Relaxed structures: La2Cu2AlInGa4

Biaxial strain was applied to La2Cu2AlInGa4 in the (100) plane. Positive strain is tensile. Indices refer to the conventional cell of the ordered crystal (Pmm2). The atoms and the rest of the lattice relaxed, so that the only stress is the imposed one.

La2Cu2AlInGa4 (Pmm2), relaxed in mBEEF (VASP):
{"group": "Pmm2", "cell": {"a": 4.264, "b": 4.282, "c": 10.76}, "sites": [["Al", "1c", 0.5, 0, 0.2542], ["Cu", "1a", 0, 0, 0.627], ["Cu", "1d", 0.5, 0.5, 0.1404], ["Ga", "1a", 0, 0, 0.4047], ["Ga", "1b", 0, 0.5, 0.2533], ["Ga", "1c", 0.5, 0, 0.7529], ["Ga", "1d", 0.5, 0.5, 0.9176], ["In", "1b", 0, 0.5, 0.7569], ["La", "1a", 0, 0, 0.0116], ["La", "1d", 0.5, 0.5, 0.4986]]}

La2Cu2AlInGa4 (Pmm2), -1.5% biaxial strain in the (100) plane, relaxed in r2SCAN (our DFT code):
{"group": "Pmm2", "cell": {"a": 4.25, "b": 4.336, "c": 10.564}, "sites": [["Al", "1b", 0, 0.5, 0.7452], ["Cu", "1a", 0, 0, 0.3733], ["Cu", "1d", 0.5, 0.5, 0.8578], ["Ga", "1a", 0, 0, 0.5976], ["Ga", "1b", 0, 0.5, 0.2479], ["Ga", "1c", 0.5, 0, 0.7467], ["Ga", "1d", 0.5, 0.5, 0.083], ["In", "1c", 0.5, 0, 0.2426], ["La", "1a", 0, 0, 0.9876], ["La", "1d", 0.5, 0.5, 0.501]]}

La2Cu2AlInGa4 (Pmm2), -1.5% biaxial strain in the (100) plane, relaxed in PBEsol (our DFT code):
{"group": "Pmm2", "cell": {"a": 4.218, "b": 4.304, "c": 10.464}, "sites": [["Al", "1b", 0, 0.5, 0.7452], ["Cu", "1a", 0, 0, 0.3731], ["Cu", "1d", 0.5, 0.5, 0.8576], ["Ga", "1a", 0, 0, 0.5971], ["Ga", "1b", 0, 0.5, 0.2486], ["Ga", "1c", 0.5, 0, 0.7472], ["Ga", "1d", 0.5, 0.5, 0.0822], ["In", "1c", 0.5, 0, 0.2421], ["La", "1a", 0, 0, 0.9885], ["La", "1d", 0.5, 0.5, 0.5012]]}

La2Cu2AlInGa4 (Pmm2), -1.5% biaxial strain in the (100) plane, relaxed in mBEEF (VASP):
{"group": "Pmm2", "cell": {"a": 4.217, "b": 4.317, "c": 10.6}, "sites": [["Al", "1b", 0, 0.5, 0.7445], ["Cu", "1a", 0, 0, 0.3746], ["Cu", "1d", 0.5, 0.5, 0.8573], ["Ga", "1a", 0, 0, 0.5969], ["Ga", "1b", 0, 0.5, 0.2496], ["Ga", "1c", 0.5, 0, 0.7466], ["Ga", "1d", 0.5, 0.5, 0.0831], ["In", "1c", 0.5, 0, 0.242], ["La", "1a", 0, 0, 0.987], ["La", "1d", 0.5, 0.5, 0.5011]]}

La2Cu2AlInGa4 (Pmm2), -1.5% biaxial strain in the (100) plane, relaxed in HSE06 (our DFT code):
{"group": "Pmm2", "cell": {"a": 4.251, "b": 4.342, "c": 10.65}, "sites": [["Al", "1b", 0, 0.5, 0.7451], ["Cu", "1a", 0, 0, 0.3743], ["Cu", "1d", 0.5, 0.5, 0.8586], ["Ga", "1a", 0, 0, 0.5979], ["Ga", "1b", 0, 0.5, 0.2473], ["Ga", "1c", 0.5, 0, 0.7467], ["Ga", "1d", 0.5, 0.5, 0.083], ["In", "1c", 0.5, 0, 0.2422], ["La", "1a", 0, 0, 0.9871], ["La", "1d", 0.5, 0.5, 0.5008]]}

La2Cu2AlInGa4 (Pmm2), -0.75% biaxial strain in the (100) plane, relaxed in r2SCAN (our DFT code):
{"group": "Pmm2", "cell": {"a": 4.283, "b": 4.317, "c": 10.645}, "sites": [["Al", "1b", 0, 0.5, 0.7456], ["Cu", "1a", 0, 0, 0.3731], ["Cu", "1d", 0.5, 0.5, 0.8579], ["Ga", "1a", 0, 0, 0.597], ["Ga", "1b", 0, 0.5, 0.2476], ["Ga", "1c", 0.5, 0, 0.7464], ["Ga", "1d", 0.5, 0.5, 0.0826], ["In", "1c", 0.5, 0, 0.2432], ["La", "1a", 0, 0, 0.9881], ["La", "1d", 0.5, 0.5, 0.5013]]}

La2Cu2AlInGa4 (Pmm2), -0.75% biaxial strain in the (100) plane, relaxed in PBEsol (our DFT code):
{"group": "Pmm2", "cell": {"a": 4.251, "b": 4.282, "c": 10.544}, "sites": [["Al", "1b", 0, 0.5, 0.7458], ["Cu", "1a", 0, 0, 0.373], ["Cu", "1d", 0.5, 0.5, 0.8577], ["Ga", "1a", 0, 0, 0.5965], ["Ga", "1b", 0, 0.5, 0.2481], ["Ga", "1c", 0.5, 0, 0.7466], ["Ga", "1d", 0.5, 0.5, 0.0817], ["In", "1c", 0.5, 0, 0.2428], ["La", "1a", 0, 0, 0.989], ["La", "1d", 0.5, 0.5, 0.5015]]}

La2Cu2AlInGa4 (Pmm2), -0.75% biaxial strain in the (100) plane, relaxed in mBEEF (VASP):
{"group": "Pmm2", "cell": {"a": 4.249, "b": 4.286, "c": 10.681}, "sites": [["Al", "1b", 0, 0.5, 0.7454], ["Cu", "1a", 0, 0, 0.374], ["Cu", "1d", 0.5, 0.5, 0.8592], ["Ga", "1a", 0, 0, 0.5963], ["Ga", "1b", 0, 0.5, 0.2473], ["Ga", "1c", 0.5, 0, 0.7465], ["Ga", "1d", 0.5, 0.5, 0.0828], ["In", "1c", 0.5, 0, 0.2426], ["La", "1a", 0, 0, 0.9876], ["La", "1d", 0.5, 0.5, 0.501]]}

La2Cu2AlInGa4 (Pmm2), -0.75% biaxial strain in the (100) plane, relaxed in HSE06 (our DFT code):
{"group": "Pmm2", "cell": {"a": 4.283, "b": 4.321, "c": 10.731}, "sites": [["Al", "1b", 0, 0.5, 0.7456], ["Cu", "1a", 0, 0, 0.3741], ["Cu", "1d", 0.5, 0.5, 0.8587], ["Ga", "1a", 0, 0, 0.5974], ["Ga", "1b", 0, 0.5, 0.2466], ["Ga", "1c", 0.5, 0, 0.7461], ["Ga", "1d", 0.5, 0.5, 0.0826], ["In", "1c", 0.5, 0, 0.2429], ["La", "1a", 0, 0, 0.9878], ["La", "1d", 0.5, 0.5, 0.5011]]}

La2Cu2AlInGa4 (Pmm2), +0.75% biaxial strain in the (100) plane, relaxed in r2SCAN (our DFT code):
{"group": "Pmm2", "cell": {"a": 4.279, "b": 4.347, "c": 10.806}, "sites": [["Al", "1c", 0.5, 0, 0.2538], ["Cu", "1a", 0, 0, 0.6272], ["Cu", "1d", 0.5, 0.5, 0.142], ["Ga", "1a", 0, 0, 0.4039], ["Ga", "1b", 0, 0.5, 0.2544], ["Ga", "1c", 0.5, 0, 0.753], ["Ga", "1d", 0.5, 0.5, 0.9183], ["In", "1b", 0, 0.5, 0.7558], ["La", "1a", 0, 0, 0.0107], ["La", "1d", 0.5, 0.5, 0.498]]}

La2Cu2AlInGa4 (Pmm2), +0.75% biaxial strain in the (100) plane, relaxed in PBEsol (our DFT code):
{"group": "Pmm2", "cell": {"a": 4.241, "b": 4.315, "c": 10.703}, "sites": [["Al", "1c", 0.5, 0, 0.2532], ["Cu", "1a", 0, 0, 0.6273], ["Cu", "1d", 0.5, 0.5, 0.142], ["Ga", "1a", 0, 0, 0.4046], ["Ga", "1b", 0, 0.5, 0.2546], ["Ga", "1c", 0.5, 0, 0.753], ["Ga", "1d", 0.5, 0.5, 0.9192], ["In", "1b", 0, 0.5, 0.7558], ["La", "1a", 0, 0, 0.0099], ["La", "1d", 0.5, 0.5, 0.4978]]}

La2Cu2AlInGa4 (Pmm2), +0.75% biaxial strain in the (100) plane, relaxed in HSE06 (our DFT code):
{"group": "Pmm2", "cell": {"a": 4.285, "b": 4.348, "c": 10.893}, "sites": [["Al", "1c", 0.5, 0, 0.2537], ["Cu", "1a", 0, 0, 0.6262], ["Cu", "1d", 0.5, 0.5, 0.141], ["Ga", "1a", 0, 0, 0.4034], ["Ga", "1b", 0, 0.5, 0.255], ["Ga", "1c", 0.5, 0, 0.7545], ["Ga", "1d", 0.5, 0.5, 0.918], ["In", "1b", 0, 0.5, 0.756], ["La", "1a", 0, 0, 0.0112], ["La", "1d", 0.5, 0.5, 0.4982]]}

La2Cu2AlInGa4 (Pmm2), +1.5% biaxial strain in the (100) plane, relaxed in r2SCAN (our DFT code):
{"group": "Pmm2", "cell": {"a": 4.261, "b": 4.38, "c": 10.886}, "sites": [["Al", "1c", 0.5, 0, 0.2535], ["Cu", "1a", 0, 0, 0.6274], ["Cu", "1d", 0.5, 0.5, 0.142], ["Ga", "1a", 0, 0, 0.4044], ["Ga", "1b", 0, 0.5, 0.2548], ["Ga", "1c", 0.5, 0, 0.7534], ["Ga", "1d", 0.5, 0.5, 0.9188], ["In", "1b", 0, 0.5, 0.7553], ["La", "1a", 0, 0, 0.0102], ["La", "1d", 0.5, 0.5, 0.4974]]}

La2Cu2AlInGa4 (Pmm2), +1.5% biaxial strain in the (100) plane, relaxed in PBEsol (our DFT code):
{"group": "Pmm2", "cell": {"a": 4.221, "b": 4.347, "c": 10.783}, "sites": [["Al", "1c", 0.5, 0, 0.2527], ["Cu", "1a", 0, 0, 0.6273], ["Cu", "1d", 0.5, 0.5, 0.142], ["Ga", "1a", 0, 0, 0.4051], ["Ga", "1b", 0, 0.5, 0.2551], ["Ga", "1c", 0.5, 0, 0.7537], ["Ga", "1d", 0.5, 0.5, 0.9197], ["In", "1b", 0, 0.5, 0.7551], ["La", "1a", 0, 0, 0.0092], ["La", "1d", 0.5, 0.5, 0.4971]]}

La2Cu2AlInGa4 (Pmm2), +1.5% biaxial strain in the (100) plane, relaxed in HSE06 (our DFT code):
{"group": "Pmm2", "cell": {"a": 4.268, "b": 4.38, "c": 10.974}, "sites": [["Al", "1c", 0.5, 0, 0.2534], ["Cu", "1a", 0, 0, 0.6262], ["Cu", "1d", 0.5, 0.5, 0.141], ["Ga", "1a", 0, 0, 0.4038], ["Ga", "1b", 0, 0.5, 0.2555], ["Ga", "1c", 0.5, 0, 0.7551], ["Ga", "1d", 0.5, 0.5, 0.9185], ["In", "1b", 0, 0.5, 0.7554], ["La", "1a", 0, 0, 0.0107], ["La", "1d", 0.5, 0.5, 0.4976]]}

La2Cu2AlInGa4 (Pmm2), +1.5% biaxial strain in the (100) plane, other dimensions held, relaxed in r2SCAN (our DFT code):
{"group": "Pmm2", "cell": {"a": 4.297, "b": 4.38, "c": 10.886}, "sites": [["Al", "1c", 0.5, 0, 0.2537], ["Cu", "1a", 0, 0, 0.6276], ["Cu", "1d", 0.5, 0.5, 0.1423], ["Ga", "1a", 0, 0, 0.4042], ["Ga", "1b", 0, 0.5, 0.2543], ["Ga", "1c", 0.5, 0, 0.7528], ["Ga", "1d", 0.5, 0.5, 0.9186], ["In", "1b", 0, 0.5, 0.7556], ["La", "1a", 0, 0, 0.0105], ["La", "1d", 0.5, 0.5, 0.4976]]}

La2Cu2AlInGa4 (Pmm2), +1.5% biaxial strain in the (100) plane, other dimensions held, relaxed in PBEsol (our DFT code):
{"group": "Pmm2", "cell": {"a": 4.261, "b": 4.347, "c": 10.783}, "sites": [["Al", "1c", 0.5, 0, 0.253], ["Cu", "1a", 0, 0, 0.6276], ["Cu", "1d", 0.5, 0.5, 0.1423], ["Ga", "1a", 0, 0, 0.405], ["Ga", "1b", 0, 0.5, 0.2545], ["Ga", "1c", 0.5, 0, 0.7528], ["Ga", "1d", 0.5, 0.5, 0.9195], ["In", "1b", 0, 0.5, 0.7556], ["La", "1a", 0, 0, 0.0095], ["La", "1d", 0.5, 0.5, 0.4973]]}

La2Cu2AlInGa4 (Pmm2), +1.5% biaxial strain in the (100) plane, other dimensions held, relaxed in HSE06 (our DFT code):
{"group": "Pmm2", "cell": {"a": 4.302, "b": 4.38, "c": 10.974}, "sites": [["Al", "1c", 0.5, 0, 0.2536], ["Cu", "1a", 0, 0, 0.6263], ["Cu", "1d", 0.5, 0.5, 0.1412], ["Ga", "1a", 0, 0, 0.4036], ["Ga", "1b", 0, 0.5, 0.255], ["Ga", "1c", 0.5, 0, 0.7545], ["Ga", "1d", 0.5, 0.5, 0.9182], ["In", "1b", 0, 0.5, 0.7558], ["La", "1a", 0, 0, 0.0111], ["La", "1d", 0.5, 0.5, 0.4979]]}
